Relaxed structures: SnSi2

Shear strain was applied to SnSi2 between [100] and [001]. The strain is the decrease of the right angle between them, in hundredths of a radian. Only the atoms relaxed in the strained cells.

SnSi2 (Imma), +1.5% shear strain between [100] and [001], relaxed in PBE (VASP):
{"group": "C2/m", "cell": {"a": 7.096, "b": 12.444, "c": 4.069, "beta": 124.12}, "sites": [["Si", "8j", 0.1107, 0.1812, 0.8596], ["Sn", "4i", 0.1627, 0.5, 0.9105]]}

SnSi2 (Imma), +3% shear strain between [100] and [001], relaxed in PBE (VASP):
{"group": "C2/m", "cell": {"a": 7.046, "b": 12.444, "c": 4.069, "beta": 123.54}, "sites": [["Si", "8j", 0.1108, 0.3188, 0.8585], ["Sn", "4i", 0.163, 0, 0.9084]]}

SnSi2 (Imma), +4.5% shear strain between [100] and [001], relaxed in PBE (VASP):
{"group": "C2/m", "cell": {"a": 6.996, "b": 12.444, "c": 4.07, "beta": 122.95}, "sites": [["Si", "8j", 0.1108, 0.1812, 0.8574], ["Sn", "4i", 0.1633, 0.5, 0.9065]]}
